Computed properties of AuGaF4 (Cmmm)

The starting structure is that of MgF2 (P4_2/mnm), with Mg replaced by equal parts of Au and Ga in one ordered arrangement.

Structure relaxed by PBE+D3(BJ) in the program VASP. Also run on that structure: the hybrid HSE06@PBE (GPAW), r2SCAN+rVV10 (VASP) and LDA (GPAW).

Computing times, on virtual CPUs of a shared server
Method | k-points | One run
PBE+D3(BJ) (VASP) | 6×6×12 | not given
LDA (GPAW) | 6×6×12 | 2.3 min on 2 CPUs
r2SCAN+rVV10 (VASP) | 6×6×12 | not given
HSE06@PBE (GPAW) | 4×4×7 | 3.9 min on 2 CPUs
One run is the wall time to compute the 6-atom cell from scratch, at fixed geometry with those k-points, plus any analysis of its bands, orbitals and charges, which differs between methods.

A machine-learned potential finds that this structure, once disturbed, distorts and gains at least 101 meV per atom. The HSE06@PBE k-mesh misses a band edge, which was reached by a step of 0.13 eV along the PBE+D3(BJ) bands.

The crystal is orthorhombic (Cmmm). Its primitive cell in extended XYZ format, in Å:
6
Lattice="3.8306 -3.9894 0 3.8306 3.9894 0 0 0 2.98" pbc="T T T"
F 3.831 1.284 0
F 5.701 0 1.49
F 3.831 -1.284 0
F 1.961 0 1.49
Ga 3.831 0 1.49
Au 0 0 0

Ga has 6 F at 1.87 to 1.97 Å.

Property | Method and value
Band gap (eV) | PBE+D3(BJ) gives 0.25, HSE06@PBE gives 1.40, r2SCAN+rVV10 gives 0.55, LDA gives 0.12
Formation energy (eV/atom) | PBE+D3(BJ) gives −1.713
Volume per atom (Å³) | PBE+D3(BJ) gives 15.18

Local-orbital LDA in the program SIESTA disagrees on the volume per atom, giving 13.69 Å³.

At 0 K, local-orbital LDA in the program SIESTA finds it unstable, with imaginary vibration at the zone centre (down to 79i cm⁻¹).